Relaxed structures: Sn7S2Se2Te3

A uniaxial stress strained Sn7S2Se2Te3 along [100]. Positive strain is tensile. Indices refer to the conventional cell of the ordered crystal (C2/m). The atoms and the rest of the lattice relaxed, so that the only stress is the imposed one.

Sn7S2Se2Te3 (C2/m), relaxed in PBEsol (VASP):
{"group": "C2/m", "cell": {"a": 18.754, "b": 4.267, "c": 10.349, "beta": 111.6}, "sites": [["S", "4i", 0.1364, 0, 0.9276], ["Se", "4i", 0.0776, 0.5, 0.2058], ["Sn", "2a", 0, 0, 0], ["Sn", "4i", 0.0716, 0.5, 0.7365], ["Sn", "4i", 0.141, 0, 0.4175], ["Sn", "4i", 0.2086, 0.5, 0.1181], ["Te", "2c", 0, 0, 0.5], ["Te", "4i", 0.2117, 0.5, 0.6518]]}

Sn7S2Se2Te3 (C2/m), relaxed in MS-B86bl (VASP):
{"group": "C2/m", "cell": {"a": 19.052, "b": 4.312, "c": 10.503, "beta": 111.76}, "sites": [["S", "4i", 0.1347, 0, 0.9282], ["Se", "4i", 0.0763, 0.5, 0.2074], ["Sn", "2a", 0, 0, 0], ["Sn", "4i", 0.0727, 0.5, 0.7338], ["Sn", "4i", 0.1419, 0, 0.4225], ["Sn", "4i", 0.2019, 0.5, 0.1177], ["Te", "2c", 0, 0, 0.5], ["Te", "4i", 0.2129, 0.5, 0.652]]}

Sn7S2Se2Te3 (C2/m), -3% uniaxial strain along [100], relaxed in PBEsol (VASP):
{"group": "C2/m", "cell": {"a": 18.193, "b": 4.289, "c": 10.475, "beta": 112.48}, "sites": [["S", "4i", 0.1381, 0, 0.9274], ["Se", "4i", 0.0773, 0.5, 0.2052], ["Sn", "2a", 0, 0, 0], ["Sn", "4i", 0.0701, 0.5, 0.7364], ["Sn", "4i", 0.1406, 0, 0.4156], ["Sn", "4i", 0.2122, 0.5, 0.1209], ["Te", "2c", 0, 0, 0.5], ["Te", "4i", 0.2106, 0.5, 0.6497]]}

Sn7S2Se2Te3 (C2/m), -1.5% uniaxial strain along [100], relaxed in PBEsol (VASP):
{"group": "C2/m", "cell": {"a": 18.473, "b": 4.277, "c": 10.41, "beta": 112.0}, "sites": [["S", "4i", 0.1375, 0, 0.9275], ["Se", "4i", 0.0775, 0.5, 0.2055], ["Sn", "2a", 0, 0, 0], ["Sn", "4i", 0.0708, 0.5, 0.7365], ["Sn", "4i", 0.1408, 0, 0.4164], ["Sn", "4i", 0.2107, 0.5, 0.1196], ["Te", "2c", 0, 0, 0.5], ["Te", "4i", 0.2111, 0.5, 0.6507]]}

Sn7S2Se2Te3 (C2/m), +1.5% uniaxial strain along [100], relaxed in PBEsol (VASP):
{"group": "C2/m", "cell": {"a": 19.035, "b": 4.258, "c": 10.299, "beta": 111.31}, "sites": [["S", "4i", 0.1346, 0, 0.9276], ["Se", "4i", 0.0777, 0.5, 0.2064], ["Sn", "2a", 0, 0, 0], ["Sn", "4i", 0.0724, 0.5, 0.7361], ["Sn", "4i", 0.1414, 0, 0.4191], ["Sn", "4i", 0.2055, 0.5, 0.116], ["Te", "2c", 0, 0, 0.5], ["Te", "4i", 0.2125, 0.5, 0.6534]]}

Sn7S2Se2Te3 (C2/m), +3% uniaxial strain along [100], relaxed in PBEsol (VASP):
{"group": "C2/m", "cell": {"a": 19.318, "b": 4.252, "c": 10.255, "beta": 111.13}, "sites": [["S", "4i", 0.1323, 0, 0.9275], ["Se", "4i", 0.0775, 0.5, 0.2074], ["Sn", "2a", 0, 0, 0], ["Sn", "4i", 0.0731, 0.5, 0.7353], ["Sn", "4i", 0.1421, 0, 0.4213], ["Sn", "4i", 0.2016, 0.5, 0.1139], ["Te", "2c", 0, 0, 0.5], ["Te", "4i", 0.2133, 0.5, 0.6552]]}

Sn7S2Se2Te3 (C2/m), +3% uniaxial strain along [100], relaxed in r2SCAN (VASP):
{"group": "C2/m", "cell": {"a": 19.711, "b": 4.302, "c": 10.425, "beta": 111.37}, "sites": [["S", "4i", 0.1288, 0, 0.9275], ["Se", "4i", 0.0775, 0.5, 0.2074], ["Sn", "2a", 0, 0, 0], ["Sn", "4i", 0.0759, 0.5, 0.7327], ["Sn", "4i", 0.1427, 0, 0.4251], ["Sn", "4i", 0.1942, 0.5, 0.1119], ["Te", "2c", 0, 0, 0.5], ["Te", "4i", 0.2141, 0.5, 0.6551]]}

Sn7S2Se2Te3 (C2/m), +3% uniaxial strain along [100], relaxed in MS-B86bl (VASP):
{"group": "C2/m", "cell": {"a": 19.623, "b": 4.299, "c": 10.458, "beta": 111.55}, "sites": [["S", "4i", 0.1304, 0, 0.9284], ["Se", "4i", 0.0755, 0.5, 0.2089], ["Sn", "2a", 0, 0, 0], ["Sn", "4i", 0.0744, 0.5, 0.7321], ["Sn", "4i", 0.1433, 0, 0.426], ["Sn", "4i", 0.1945, 0.5, 0.1148], ["Te", "2c", 0, 0, 0.5], ["Te", "4i", 0.2145, 0.5, 0.6545]]}

Sn7S2Se2Te3 (C2/m), +3% uniaxial strain along [100], other dimensions held, relaxed in PBEsol (VASP):
{"group": "C2/m", "cell": {"a": 19.316, "b": 4.267, "c": 10.394, "beta": 112.19}, "sites": [["S", "4i", 0.1323, 0, 0.9284], ["Se", "4i", 0.0766, 0.5, 0.2074], ["Sn", "2a", 0, 0, 0], ["Sn", "4i", 0.0737, 0.5, 0.7352], ["Sn", "4i", 0.1417, 0, 0.4214], ["Sn", "4i", 0.2004, 0.5, 0.1157], ["Te", "2c", 0, 0, 0.5], ["Te", "4i", 0.2136, 0.5, 0.654]]}
